Crystal record: Ta2CoCuSn2 (P3m1)

Ta2CoCuSn2 was built from Hf2CoCuSn2 (P3m1) by replacing Hf by Ta.

We optimised the atoms and lattice with plane-wave PBEsol in VASP, keeping the symmetry. For comparison we relaxed it with the machine-learned potential PET-OMat-S and LAK (VASP).

Computing times, on virtual CPUs of a shared server
Method | k-points | One run
PBEsol (VASP) | 10×10×5 | 2.3 min on 1 CPU
LAK (VASP) | 10×10×5 | 2.1 min on 6 CPUs
PET-OMat-S | n/a | under 1 s on 1 CPU
One run is the wall time to compute the 6-atom cell from scratch, at fixed geometry with those k-points, plus any analysis of its bands, orbitals and charges, which differs between methods.

The density of states is a broadened average over interpolated bands, and can be 20% or more from the value at the Fermi level itself. The properties listed below are for a state with no moment on Co.

data_Ta2CoCuSn2
_symmetry_space_group_name_H-M 'P3m1'
_symmetry_Int_Tables_number 156
_cell_length_a 4.365
_cell_length_b 4.365
_cell_length_c 5.934
_cell_angle_alpha 90
_cell_angle_beta 90
_cell_angle_gamma 120
loop_
_atom_site_label
_atom_site_fract_x
_atom_site_fract_y
_atom_site_fract_z
Co1 0.3333 0.6667 0.8173
Cu1 0.6667 0.3333 0.2965
Sn1 0.3333 0.6667 0.2458
Sn2 0.6667 0.3333 0.7469
Ta1 0 0 0.4996
Ta2 0 0 0.9898

At 0 K, PET-OMat-S finds no imaginary vibration in a supercell of 48 atoms.

Formation energy (eV/atom): PBEsol gives −0.007, PET-OMat-S gives 0.055
Volume per atom (Å³): PBEsol gives 16.32, PET-OMat-S gives 17.09, LAK gives 17.45
Bulk modulus (GPa): PET-OMat-S gives 131
Density of states at E_F (states/eV per atom): PBEsol gives 0.74, LAK gives 0.53

It has no band gap in PBEsol, and the states at the Fermi level are mainly Ta d and Co d.